Computed properties of W2CrAlN2 (P4mm)

This crystal was modelled from Nb2CrAlN2 (P4mm; itself made from NbCrN by substitution) by replacing Nb by W.

Structure relaxed by PBEsol in the program VASP. Relaxed separately: the machine-learned potential PET-OMat-S.

Computing times, on virtual CPUs of a shared server
Method | k-points | One run
PBEsol (VASP) | 13×13×6 | 1.8 min on 1 CPU
TPSS (VASP) | 13×13×6 | 4.2 min on 1 CPU
PET-OMat-S | n/a | under 1 s on 1 CPU
One run is the wall time to compute the 6-atom cell from scratch, at fixed geometry with those k-points, plus any analysis of its bands, orbitals and charges, which differs between methods.

The density of states is a broadened average over interpolated bands, and can be 20% or more from the value at the Fermi level itself. The properties listed below are for a state with no moment on Cr.

The crystal is tetragonal (P4mm). Its primitive cell in JSON:
{"lattice_angstrom": [[2.8865, 0.0, 0.0], [0.0, 2.8865, 0.0], [0.0, 0.0, 8.0093]], "species": ["N", "N", "Al", "Cr", "W", "W"], "fractional": [[0.0, 0.0, 0.134], [0.5, 0.5, 0.9059], [0.5, 0.5, 0.5731], [0.0, 0.0, 0.3885], [0.5, 0.5, 0.1803], [0.0, 0.0, 0.8183]]}

Property | Method and value
Formation energy (eV/atom) | PBEsol gives −0.227, PET-OMat-S gives −0.156
Volume per atom (Å³) | PBEsol gives 11.12, PET-OMat-S gives 11.27
Bulk modulus (GPa) | PET-OMat-S gives 249
Density of states at E_F (states/eV per atom) | PBEsol gives 0.59

It has no band gap in PBEsol, and the states at the Fermi level are mainly Cr d and W d.

At 0 K, PET-OMat-S finds no imaginary vibration in a supercell of 24 atoms.